Crystal record: CaIn2Te3S (C2)

CaIn2Te3S was modelled from CaAl2Te4 (I422) by replacing Al by In, then replacing 25% of the Te by S in an ordered pattern.

Method
We optimised the atoms and lattice with plane-wave HSE06 in VASP, keeping the symmetry. For comparison we relaxed it with r2SCAN (VASP) and the machine-learned potential PET-MAD-S 1.6+D3(BJ).

Computing times, on virtual CPUs of a shared AMD EPYC server
Method | k-points | One run
HSE06 (VASP) | 3×3×3 | 8.9 min on 16 CPUs
r2SCAN (VASP) | 5×5×5 | 3.5 min on 4 CPUs
PET-MAD-S 1.6+D3(BJ) | n/a | under 1 s on 1 CPU
One run is the wall time to compute the 7-atom cell from scratch, at fixed geometry with those k-points, plus any analysis of its bands, orbitals and charges, which differs between methods. Semilocal runs correct the energies, forces and stresses of HSE06 (VASP) for a coarse k-mesh, and a single run's time leaves them out.

A machine-learned potential finds that this structure, once disturbed, distorts and gains at least 18 meV per atom. Spin-orbit coupling is left out of the properties listed below, though the crystal holds Te. The formation energy's elemental references include the S8 molecule. The HSE06 k-mesh is coarse, which can put its gap about 0.05 eV off.

Properties
Property | Method and value
Band gap (eV) | HSE06 gives 1.89, r2SCAN gives 1.47
Formation energy (eV/atom) | HSE06 gives −0.807, r2SCAN gives −0.856, PET-MAD-S 1.6+D3(BJ) gives −0.877
Volume per atom (Å³) | HSE06 gives 32.27, r2SCAN gives 32.48, PET-MAD-S 1.6+D3(BJ) gives 31.05
Harmonic-mean hole mass (m_e) | r2SCAN gives 0.57

In HSE06 the gap is indirect. PBEsol in the program VASP disagrees on the band gap, giving 0.93 eV.

Stability
At 0 K, PET-MAD-S 1.6+D3(BJ) finds it unstable, with imaginary vibration at the zone centre (down to 72i cm⁻¹).

Structure
{"space_group": "C2 (No. 5)", "abc_angstrom": [6.929, 11.277, 6.7], "angles": [90, 120.35, 90], "sites": [["In", "4c", 0.2552, 0.2589, 0.4948], ["Ca", "2a", 0, 0.9974, 0], ["S", "2b", 0, 0.9219, 0.5], ["Te", "4c", 0.3138, 0.7513, 0.1266], ["Te", "2b", 0, 0.5605, 0.5]]}